Orthorhombic InVP2Cl2 from first principles

InVP2Cl2 was modelled from InVN2Cl2 (Cm; itself made from MoS2 by substitution) by replacing N by P.

Method
PBE+D3(BJ): plane-wave DFT (VASP), gave the structure

Computing times, on virtual CPUs of a shared server
Method | k-points | One run
PBE+D3(BJ) (VASP) | 10×8×10 | 3.4 min on 4 CPUs
One run is the wall time to compute the 6-atom cell from scratch, at fixed geometry with those k-points, plus any analysis of its bands, orbitals and charges, which differs between methods.

A machine-learned potential finds that this structure, once disturbed, distorts and gains at least 11 meV per atom. The density of states is a broadened average over interpolated bands, and can be 20% or more from the value at the Fermi level itself. The formation energy's elemental references include orthorhombic P.

Structure
The crystal is orthorhombic, Amm2 (No. 38), with a = 4.421 Å, b = 3.418 Å, c = 18.725 Å. Its sites are P 2b (1/2, 0, 0.9493), 2a (0, 0, 0.5188); Cl 2b (1/2, 0, 0.1872), 2a (0, 0, 0.3354); V 2a (0, 0, 0.9242); In 2b (1/2, 0, 0.5871).

Properties
Formation energy (eV/atom): PBE+D3(BJ) gives −0.435
Volume per atom (Å³): PBE+D3(BJ) gives 23.58
Density of states at E_F (states/eV per atom): PBE+D3(BJ) gives 0.52

It has no band gap in PBE+D3(BJ), and the states at the Fermi level are mainly V d. With 14×11×14 k-points in place of 10×8×10, PBE+D3(BJ) gives a density of states at E_F of 0.58 states/eV per atom.